Relaxed structures: Ti7Cu3Al4

Biaxial strain was applied to Ti7Cu3Al4 in the (001) plane. Positive strain is tensile. The atoms and the rest of the lattice relaxed, so that the only stress is the imposed one.

Ti7Cu3Al4 (P4mm), -1% biaxial strain in the (001) plane, spin-polarized, relaxed in PBE (VASP):
{"group": "P4mm", "cell": {"a": 2.788, "c": 27.545}, "sites": [["Al", "1a", 0, 0, 0.1455], ["Al", "1a", 0, 0, 0.5637], ["Al", "1a", 0, 0, 0.7135], ["Al", "1a", 0, 0, 0.8634], ["Cu", "1a", 0, 0, 0.0043], ["Cu", "1a", 0, 0, 0.287], ["Cu", "1a", 0, 0, 0.4226], ["Ti", "1b", 0.5, 0.5, 0.0723], ["Ti", "1b", 0.5, 0.5, 0.2188], ["Ti", "1b", 0.5, 0.5, 0.3546], ["Ti", "1b", 0.5, 0.5, 0.4907], ["Ti", "1b", 0.5, 0.5, 0.6379], ["Ti", "1b", 0.5, 0.5, 0.7891], ["Ti", "1b", 0.5, 0.5, 0.9366]]}

Ti7Cu3Al4 (P4mm), -2% biaxial strain in the (001) plane, spin-polarized, relaxed in PBE (VASP):
{"group": "P4mm", "cell": {"a": 2.76, "c": 27.843}, "sites": [["Al", "1a", 0, 0, 0.1454], ["Al", "1a", 0, 0, 0.5643], ["Al", "1a", 0, 0, 0.7135], ["Al", "1a", 0, 0, 0.8629], ["Cu", "1a", 0, 0, 0.004], ["Cu", "1a", 0, 0, 0.2869], ["Cu", "1a", 0, 0, 0.423], ["Ti", "1b", 0.5, 0.5, 0.0722], ["Ti", "1b", 0.5, 0.5, 0.2186], ["Ti", "1b", 0.5, 0.5, 0.3548], ["Ti", "1b", 0.5, 0.5, 0.4913], ["Ti", "1b", 0.5, 0.5, 0.6384], ["Ti", "1b", 0.5, 0.5, 0.7886], ["Ti", "1b", 0.5, 0.5, 0.9361]]}

Ti7Cu3Al4 (P4mm), -3% biaxial strain in the (001) plane, spin-polarized, relaxed in PBE (VASP):
{"group": "P4mm", "cell": {"a": 2.732, "c": 28.144}, "sites": [["Al", "1a", 0, 0, 0.1454], ["Al", "1a", 0, 0, 0.5646], ["Al", "1a", 0, 0, 0.7134], ["Al", "1a", 0, 0, 0.8626], ["Cu", "1a", 0, 0, 0.0039], ["Cu", "1a", 0, 0, 0.2869], ["Cu", "1a", 0, 0, 0.4232], ["Ti", "1b", 0.5, 0.5, 0.0723], ["Ti", "1b", 0.5, 0.5, 0.2186], ["Ti", "1b", 0.5, 0.5, 0.3549], ["Ti", "1b", 0.5, 0.5, 0.4914], ["Ti", "1b", 0.5, 0.5, 0.6388], ["Ti", "1b", 0.5, 0.5, 0.788], ["Ti", "1b", 0.5, 0.5, 0.936]]}

Ti7Cu3Al4 (P4mm), -3% biaxial strain in the (001) plane, other dimensions held, spin-polarized, relaxed in PBE (VASP):
{"group": "P4mm", "cell": {"a": 2.732, "c": 27.23}, "sites": [["Al", "1a", 0, 0, 0.1454], ["Al", "1a", 0, 0, 0.5642], ["Al", "1a", 0, 0, 0.7136], ["Al", "1a", 0, 0, 0.863], ["Cu", "1a", 0, 0, 0.004], ["Cu", "1a", 0, 0, 0.2869], ["Cu", "1a", 0, 0, 0.423], ["Ti", "1b", 0.5, 0.5, 0.0722], ["Ti", "1b", 0.5, 0.5, 0.2186], ["Ti", "1b", 0.5, 0.5, 0.3548], ["Ti", "1b", 0.5, 0.5, 0.4913], ["Ti", "1b", 0.5, 0.5, 0.6382], ["Ti", "1b", 0.5, 0.5, 0.7888], ["Ti", "1b", 0.5, 0.5, 0.936]]}
